Relaxed structures: Pb4Se2STe

A uniaxial stress strained Pb4Se2STe along [001]. Positive strain is tensile. Indices refer to the conventional cell of the ordered crystal (Cm). The atoms and the rest of the lattice relaxed, so that the only stress is the imposed one.

Pb4Se2STe (Cm), relaxed in HISS+SOC (our DFT code):
{"group": "Cm", "cell": {"a": 14.901, "b": 4.35, "c": 7.507, "beta": 99.18}, "sites": [["Pb", "2a", 0.1382, 0, 0.381], ["Pb", "2a", 0.1436, 0.5, 0.8865], ["Pb", "2a", 0.3754, 0, 0.1432], ["Pb", "2a", 0.3826, 0.5, 0.613], ["S", "2a", 0.2328, 0.5, 0.2427], ["Se", "2a", 0.2456, 0, 0.7454], ["Se", "2a", 0.4924, 0, 0.4932], ["Te", "2a", 0.4894, 0.5, 0.9949]]}

Pb4Se2STe (Cm), relaxed in optB88-vdW (CP2K):
{"group": "Cm", "cell": {"a": 14.838, "b": 4.47, "c": 7.738, "beta": 99.84}, "sites": [["Pb", "2a", 0.131, 0, 0.3829], ["Pb", "2a", 0.1358, 0.5, 0.8811], ["Pb", "2a", 0.3667, 0, 0.1423], ["Pb", "2a", 0.3752, 0.5, 0.6118], ["S", "2a", 0.2417, 0.5, 0.2436], ["Se", "2a", 0.001, 0.5, 0.4958], ["Se", "2a", 0.2538, 0, 0.7466], ["Te", "2a", 0.4949, 0.5, 0.9959]]}

Pb4Se2STe (Cm), -1% uniaxial strain along [001], relaxed in HSE06 (our DFT code):
{"group": "Cm", "cell": {"a": 14.602, "b": 4.395, "c": 7.524, "beta": 99.56}, "sites": [["Pb", "2a", 0.1299, 0, 0.3809], ["Pb", "2a", 0.1341, 0.5, 0.8772], ["Pb", "2a", 0.3644, 0, 0.1378], ["Pb", "2a", 0.3746, 0.5, 0.6089], ["S", "2a", 0.2432, 0.5, 0.2465], ["Se", "2a", 0.0025, 0.5, 0.4995], ["Se", "2a", 0.2555, 0, 0.7505], ["Te", "2a", 0.4958, 0.5, 0.9985]]}

Pb4Se2STe (Cm), -1% uniaxial strain along [001], relaxed in PBEsol (our DFT code):
{"group": "Cm", "cell": {"a": 14.437, "b": 4.349, "c": 7.429, "beta": 99.47}, "sites": [["Pb", "2a", 0.1301, 0, 0.3809], ["Pb", "2a", 0.1335, 0.5, 0.8751], ["Pb", "2a", 0.3636, 0, 0.1391], ["Pb", "2a", 0.3738, 0.5, 0.6063], ["S", "2a", 0.243, 0.5, 0.2475], ["Se", "2a", 0.0036, 0.5, 0.5006], ["Se", "2a", 0.2567, 0, 0.7515], ["Te", "2a", 0.4957, 0.5, 0.999]]}

Pb4Se2STe (Cm), -1% uniaxial strain along [001], relaxed in r2SCAN (our DFT code):
{"group": "Cm", "cell": {"a": 14.62, "b": 4.405, "c": 7.528, "beta": 99.49}, "sites": [["Pb", "2a", 0.1298, 0, 0.381], ["Pb", "2a", 0.1337, 0.5, 0.876], ["Pb", "2a", 0.364, 0, 0.1379], ["Pb", "2a", 0.3743, 0.5, 0.608], ["S", "2a", 0.2433, 0.5, 0.2472], ["Se", "2a", 0.0029, 0.5, 0.5], ["Se", "2a", 0.2559, 0, 0.7508], ["Te", "2a", 0.496, 0.5, 0.999]]}

Pb4Se2STe (Cm), -1% uniaxial strain along [001], relaxed in HISS+SOC (our DFT code):
{"group": "Cm", "cell": {"a": 14.793, "b": 4.351, "c": 7.567, "beta": 99.13}, "sites": [["Pb", "2a", 0.1373, 0, 0.3831], ["Pb", "2a", 0.1437, 0.5, 0.8905], ["Pb", "2a", 0.3753, 0, 0.1464], ["Pb", "2a", 0.3813, 0.5, 0.6151], ["S", "2a", 0.2341, 0.5, 0.2412], ["Se", "2a", 0.2456, 0, 0.7413], ["Se", "2a", 0.4928, 0, 0.49], ["Te", "2a", 0.4899, 0.5, 0.9923]]}

Pb4Se2STe (Cm), +1% uniaxial strain along [001], relaxed in HSE06 (our DFT code):
{"group": "Cm", "cell": {"a": 14.519, "b": 4.377, "c": 7.676, "beta": 100.37}, "sites": [["Pb", "2a", 0.1259, 0, 0.3879], ["Pb", "2a", 0.1347, 0.5, 0.859], ["Pb", "2a", 0.3652, 0, 0.1196], ["Pb", "2a", 0.3706, 0.5, 0.6182], ["S", "2a", 0.2559, 0, 0.7556], ["Se", "2a", 0.2455, 0.5, 0.2525], ["Se", "2a", 0.4982, 0, 0.5036], ["Te", "2a", 0.0039, 0, 0.0036]]}

Pb4Se2STe (Cm), +1% uniaxial strain along [001], relaxed in PBEsol (our DFT code):
{"group": "Cm", "cell": {"a": 14.351, "b": 4.33, "c": 7.579, "beta": 100.37}, "sites": [["Pb", "2a", 0.1267, 0, 0.3928], ["Pb", "2a", 0.1361, 0.5, 0.8607], ["Pb", "2a", 0.3666, 0, 0.1252], ["Pb", "2a", 0.3698, 0.5, 0.6196], ["S", "2a", 0.2562, 0, 0.7519], ["Se", "2a", 0.2438, 0.5, 0.2489], ["Se", "2a", 0.4967, 0, 0.4997], ["Te", "2a", 0.004, 0, 0.0011]]}

Pb4Se2STe (Cm), +1% uniaxial strain along [001], relaxed in r2SCAN (our DFT code):
{"group": "Cm", "cell": {"a": 14.536, "b": 4.386, "c": 7.68, "beta": 100.34}, "sites": [["Pb", "2a", 0.1262, 0, 0.3906], ["Pb", "2a", 0.1355, 0.5, 0.8608], ["Pb", "2a", 0.3662, 0, 0.1236], ["Pb", "2a", 0.3702, 0.5, 0.6191], ["S", "2a", 0.2558, 0, 0.7527], ["Se", "2a", 0.2449, 0.5, 0.2505], ["Se", "2a", 0.4975, 0, 0.5011], ["Te", "2a", 0.0037, 0, 0.0016]]}

Pb4Se2STe (Cm), +1% uniaxial strain along [001], relaxed in HISS+SOC (our DFT code):
{"group": "Cm", "cell": {"a": 14.456, "b": 4.363, "c": 7.72, "beta": 100.52}, "sites": [["Pb", "2a", 0.1296, 0, 0.3758], ["Pb", "2a", 0.1336, 0.5, 0.8461], ["Pb", "2a", 0.363, 0, 0.0998], ["Pb", "2a", 0.3749, 0.5, 0.6067], ["S", "2a", 0.2526, 0, 0.7681], ["Se", "2a", 0.2461, 0.5, 0.2695], ["Se", "2a", 0.4982, 0, 0.5193], ["Te", "2a", 0.0021, 0, 0.0147]]}

Pb4Se2STe (Cm), +2% uniaxial strain along [001], relaxed in HSE06 (our DFT code):
{"group": "Cm", "cell": {"a": 14.498, "b": 4.377, "c": 7.752, "beta": 100.39}, "sites": [["Pb", "2a", 0.1275, 0, 0.3822], ["Pb", "2a", 0.1335, 0.5, 0.8517], ["Pb", "2a", 0.3629, 0, 0.1084], ["Pb", "2a", 0.3726, 0.5, 0.6129], ["S", "2a", 0.2551, 0, 0.762], ["Se", "2a", 0.2461, 0.5, 0.2613], ["Se", "2a", 0.4988, 0, 0.5122], ["Te", "2a", 0.0034, 0, 0.0092]]}

Pb4Se2STe (Cm), +2% uniaxial strain along [001], relaxed in PBEsol (our DFT code):
{"group": "Cm", "cell": {"a": 14.307, "b": 4.322, "c": 7.654, "beta": 100.78}, "sites": [["Pb", "2a", 0.1269, 0, 0.3925], ["Pb", "2a", 0.136, 0.5, 0.8603], ["Pb", "2a", 0.3665, 0, 0.1253], ["Pb", "2a", 0.3698, 0.5, 0.6198], ["S", "2a", 0.2558, 0, 0.7517], ["Se", "2a", 0.2441, 0.5, 0.2493], ["Se", "2a", 0.4968, 0, 0.5], ["Te", "2a", 0.0039, 0, 0.0012]]}

Pb4Se2STe (Cm), +2% uniaxial strain along [001], relaxed in r2SCAN (our DFT code):
{"group": "Cm", "cell": {"a": 14.511, "b": 4.387, "c": 7.756, "beta": 100.31}, "sites": [["Pb", "2a", 0.1275, 0, 0.3831], ["Pb", "2a", 0.1335, 0.5, 0.8514], ["Pb", "2a", 0.3627, 0, 0.1088], ["Pb", "2a", 0.3722, 0.5, 0.6129], ["S", "2a", 0.2555, 0, 0.7612], ["Se", "2a", 0.2462, 0.5, 0.2614], ["Se", "2a", 0.4989, 0, 0.5119], ["Te", "2a", 0.0037, 0, 0.0092]]}

Pb4Se2STe (Cm), +2% uniaxial strain along [001], relaxed in HISS+SOC (our DFT code):
{"group": "Cm", "cell": {"a": 14.448, "b": 4.354, "c": 7.796, "beta": 101.08}, "sites": [["Pb", "2a", 0.1307, 0, 0.3745], ["Pb", "2a", 0.1345, 0.5, 0.8455], ["Pb", "2a", 0.3637, 0, 0.0986], ["Pb", "2a", 0.3762, 0.5, 0.6058], ["S", "2a", 0.2508, 0, 0.769], ["Se", "2a", 0.2455, 0.5, 0.271], ["Se", "2a", 0.4974, 0, 0.5201], ["Te", "2a", 0.001, 0, 0.0155]]}

Pb4Se2STe (Cm), +2% uniaxial strain along [001], relaxed in optB88-vdW (CP2K):
{"group": "Cm", "cell": {"a": 14.76, "b": 4.46, "c": 7.894, "beta": 100.41}, "sites": [["Pb", "2a", 0.1273, 0, 0.3815], ["Pb", "2a", 0.1339, 0.5, 0.8509], ["Pb", "2a", 0.3641, 0, 0.1099], ["Pb", "2a", 0.3718, 0.5, 0.6117], ["S", "2a", 0.2552, 0, 0.7623], ["Se", "2a", 0.2459, 0.5, 0.2619], ["Se", "2a", 0.4983, 0, 0.5119], ["Te", "2a", 0.0035, 0, 0.0099]]}

Pb4Se2STe (Cm), +2% uniaxial strain along [001], other dimensions held, relaxed in HSE06 (our DFT code):
{"group": "Cm", "cell": {"a": 14.575, "b": 4.387, "c": 7.752, "beta": 100.05}, "sites": [["Pb", "2a", 0.127, 0, 0.381], ["Pb", "2a", 0.1328, 0.5, 0.851], ["Pb", "2a", 0.362, 0, 0.1063], ["Pb", "2a", 0.3725, 0.5, 0.6125], ["S", "2a", 0.2556, 0, 0.7628], ["Se", "2a", 0.2468, 0.5, 0.2627], ["Se", "2a", 0.4996, 0, 0.5137], ["Te", "2a", 0.0037, 0, 0.01]]}

Pb4Se2STe (Cm), +2% uniaxial strain along [001], other dimensions held, relaxed in PBEsol (our DFT code):
{"group": "Cm", "cell": {"a": 14.402, "b": 4.339, "c": 7.654, "beta": 100.12}, "sites": [["Pb", "2a", 0.1264, 0, 0.3911], ["Pb", "2a", 0.1358, 0.5, 0.8598], ["Pb", "2a", 0.366, 0, 0.1238], ["Pb", "2a", 0.3699, 0.5, 0.6195], ["S", "2a", 0.256, 0, 0.7528], ["Se", "2a", 0.2445, 0.5, 0.2502], ["Se", "2a", 0.4972, 0, 0.501], ["Te", "2a", 0.004, 0, 0.0019]]}

Pb4Se2STe (Cm), +2% uniaxial strain along [001], other dimensions held, relaxed in r2SCAN (our DFT code):
{"group": "Cm", "cell": {"a": 14.591, "b": 4.395, "c": 7.756, "beta": 100.03}, "sites": [["Pb", "2a", 0.127, 0, 0.3821], ["Pb", "2a", 0.1328, 0.5, 0.8508], ["Pb", "2a", 0.362, 0, 0.107], ["Pb", "2a", 0.3721, 0.5, 0.6126], ["S", "2a", 0.2559, 0, 0.762], ["Se", "2a", 0.2468, 0.5, 0.2626], ["Se", "2a", 0.4995, 0, 0.5131], ["Te", "2a", 0.0039, 0, 0.0099]]}

Pb4Se2STe (Cm), +2% uniaxial strain along [001], other dimensions held, relaxed in HISS+SOC (our DFT code):
{"group": "Cm", "cell": {"a": 14.497, "b": 4.37, "c": 7.797, "beta": 99.59}, "sites": [["Pb", "2a", 0.1282, 0, 0.3719], ["Pb", "2a", 0.1316, 0.5, 0.8443], ["Pb", "2a", 0.3602, 0, 0.0957], ["Pb", "2a", 0.3749, 0.5, 0.6068], ["S", "2a", 0.2533, 0, 0.7698], ["Se", "2a", 0.0005, 0.5, 0.5223], ["Se", "2a", 0.2487, 0.5, 0.2733], ["Te", "2a", 0.0025, 0, 0.0159]]}
